Relaxed structures: SnSi3

One point defect at a time was put into SnSi3: Si vacancy (site 4 of 9); Sn vacancy (site 1 of 3); Sn vacancy (site 2 of 3). The perfect cell has 36 atoms. Its lattice was held, and the atoms relaxed.

A neutral Si vacancy (site 4 of 9) in SnSi3 (P3m1), 36-atom cell, relaxed in r2SCAN:
{"group": "P31m", "cell": {"a": 6.973, "c": 20.069}, "sites": [["Si", "1a", 0, 0, 0.0283], ["Si", "1a", 0, 0, 0.1447], ["Si", "1a", 0, 0, 0.3719], ["Si", "1a", 0, 0, 0.811], ["Si", "2b", "1/3", "2/3", 0.0296], ["Si", "2b", "1/3", "2/3", 0.1465], ["Si", "2b", "1/3", "2/3", 0.3602], ["Si", "2b", "1/3", "2/3", 0.4779], ["Si", "2b", "1/3", "2/3", 0.8112], ["Si", "3c", 0, 0.6518, 0.5123], ["Si", "3c", 0, 0.6661, 0.6279], ["Si", "3c", 0, 0.6665, 0.8475], ["Si", "3c", 0, 0.6729, 0.3281], ["Sn", "1a", 0, 0, 0.6798], ["Sn", "2b", "1/3", "2/3", 0.6802], ["Sn", "3c", 0, 0.6658, 0.9783], ["Sn", "3c", 0, 0.669, 0.1972]]}

A neutral Si vacancy (site 4 of 9) in SnSi3 (P3m1), 36-atom cell, relaxed in PBEsol:
{"group": "P31m", "cell": {"a": 6.952, "c": 19.999}, "sites": [["Si", "1a", 0, 0, 0.0274], ["Si", "1a", 0, 0, 0.1441], ["Si", "1a", 0, 0, 0.3824], ["Si", "1a", 0, 0, 0.8119], ["Si", "2b", "1/3", "2/3", 0.0314], ["Si", "2b", "1/3", "2/3", 0.1488], ["Si", "2b", "1/3", "2/3", 0.3617], ["Si", "2b", "1/3", "2/3", 0.4798], ["Si", "2b", "1/3", "2/3", 0.8088], ["Si", "3c", 0, 0.324, 0.3314], ["Si", "3c", 0, 0.3245, 0.5069], ["Si", "3c", 0, 0.3285, 0.6241], ["Si", "3c", 0, 0.3352, 0.8464], ["Sn", "1a", 0, 0, 0.6812], ["Sn", "2b", "1/3", "2/3", 0.6765], ["Sn", "3c", 0, 0.328, 0.2], ["Sn", "3c", 0, 0.3364, 0.9779]]}

A neutral Sn vacancy (site 1 of 3) in SnSi3 (P3m1), 36-atom cell, relaxed in r2SCAN:
{"group": "P31m", "cell": {"a": 6.973, "c": 20.069}, "sites": [["Si", "1a", 0, 0, 0.3264], ["Si", "1a", 0, 0, 0.5155], ["Si", "1a", 0, 0, 0.6338], ["Si", "1a", 0, 0, 0.8563], ["Si", "2b", "1/3", "2/3", 0.3193], ["Si", "2b", "1/3", "2/3", 0.5168], ["Si", "2b", "1/3", "2/3", 0.635], ["Si", "2b", "1/3", "2/3", 0.8531], ["Si", "3c", 0, 0.2388, 0.0208], ["Si", "3c", 0, 0.3197, 0.1364], ["Si", "3c", 0, 0.3304, 0.8186], ["Si", "3c", 0, 0.335, 0.4785], ["Si", "3c", 0, 0.3361, 0.3589], ["Sn", "1a", 0, 0, 0.1984], ["Sn", "2b", "1/3", "2/3", 0.186], ["Sn", "2b", "1/3", "2/3", 0.9856], ["Sn", "3c", 0, 0.3322, 0.6869]]}

A neutral Sn vacancy (site 1 of 3) in SnSi3 (P3m1), 36-atom cell, relaxed in PBEsol:
{"group": "P31m", "cell": {"a": 6.952, "c": 19.999}, "sites": [["Si", "1a", 0, 0, 0.327], ["Si", "1a", 0, 0, 0.5147], ["Si", "1a", 0, 0, 0.6333], ["Si", "1a", 0, 0, 0.8678], ["Si", "2b", "1/3", "2/3", 0.3178], ["Si", "2b", "1/3", "2/3", 0.5173], ["Si", "2b", "1/3", "2/3", 0.6361], ["Si", "2b", "1/3", "2/3", 0.8535], ["Si", "3c", 0, 0.6628, 0.3582], ["Si", "3c", 0, 0.6643, 0.4784], ["Si", "3c", 0, 0.6739, 0.8215], ["Si", "3c", 0, 0.6836, 0.1327], ["Si", "3c", 0, 0.7777, 0.017], ["Sn", "1a", 0, 0, 0.1985], ["Sn", "2b", "1/3", "2/3", 0.1835], ["Sn", "2b", "1/3", "2/3", 0.9863], ["Sn", "3c", 0, 0.6697, 0.6894]]}

A neutral Sn vacancy (site 2 of 3) in SnSi3 (P3m1), 36-atom cell, relaxed in r2SCAN:
{"group": "P31m", "cell": {"a": 6.973, "c": 20.069}, "sites": [["Si", "1a", 0, 0, 0.0276], ["Si", "1a", 0, 0, 0.1444], ["Si", "1a", 0, 0, 0.3592], ["Si", "1a", 0, 0, 0.4769], ["Si", "1a", 0, 0, 0.8045], ["Si", "2b", "1/3", "2/3", 0.026], ["Si", "2b", "1/3", "2/3", 0.1425], ["Si", "2b", "1/3", "2/3", 0.365], ["Si", "2b", "1/3", "2/3", 0.4858], ["Si", "2b", "1/3", "2/3", 0.8086], ["Si", "3c", 0, 0.6645, 0.326], ["Si", "3c", 0, 0.67, 0.8427], ["Si", "3c", 0, 0.6767, 0.5215], ["Si", "3c", 0, 0.7533, 0.6392], ["Sn", "2b", "1/3", "2/3", 0.6764], ["Sn", "3c", 0, 0.6646, 0.1952], ["Sn", "3c", 0, 0.6681, 0.9742]]}

A neutral Sn vacancy (site 2 of 3) in SnSi3 (P3m1), 36-atom cell, relaxed in PBEsol:
{"group": "P31m", "cell": {"a": 6.952, "c": 19.999}, "sites": [["Si", "1a", 0, 0, 0.0284], ["Si", "1a", 0, 0, 0.1454], ["Si", "1a", 0, 0, 0.3593], ["Si", "1a", 0, 0, 0.4773], ["Si", "1a", 0, 0, 0.7929], ["Si", "2b", "1/3", "2/3", 0.0245], ["Si", "2b", "1/3", "2/3", 0.1415], ["Si", "2b", "1/3", "2/3", 0.3678], ["Si", "2b", "1/3", "2/3", 0.4895], ["Si", "2b", "1/3", "2/3", 0.8079], ["Si", "3c", 0, 0.2222, 0.6413], ["Si", "3c", 0, 0.3204, 0.5239], ["Si", "3c", 0, 0.3257, 0.8395], ["Si", "3c", 0, 0.3368, 0.3278], ["Sn", "2b", "1/3", "2/3", 0.6753], ["Sn", "3c", 0, 0.3293, 0.9716], ["Sn", "3c", 0, 0.3372, 0.1963]]}

A neutral Sn vacancy (site 2 of 3) in SnSi3 (P3m1), 36-atom cell, relaxed in r2SCAN+rVV10:
{"group": "P31m", "cell": {"a": 6.955, "c": 20.036}, "sites": [["Si", "1a", 0, 0, 0.1984], ["Si", "1a", 0, 0, 0.5231], ["Si", "1a", 0, 0, 0.6408], ["Si", "1a", 0, 0, 0.8555], ["Si", "1a", 0, 0, 0.9722], ["Si", "2b", "1/3", "2/3", 0.1913], ["Si", "2b", "1/3", "2/3", 0.5136], ["Si", "2b", "1/3", "2/3", 0.6345], ["Si", "2b", "1/3", "2/3", 0.8578], ["Si", "2b", "1/3", "2/3", 0.9743], ["Si", "3c", 0, 0.2427, 0.3601], ["Si", "3c", 0, 0.3229, 0.478], ["Si", "3c", 0, 0.3288, 0.1578], ["Si", "3c", 0, 0.3359, 0.6738], ["Sn", "2b", "1/3", "2/3", 0.3235], ["Sn", "3c", 0, 0.3313, 0.0264], ["Sn", "3c", 0, 0.3358, 0.8046]]}
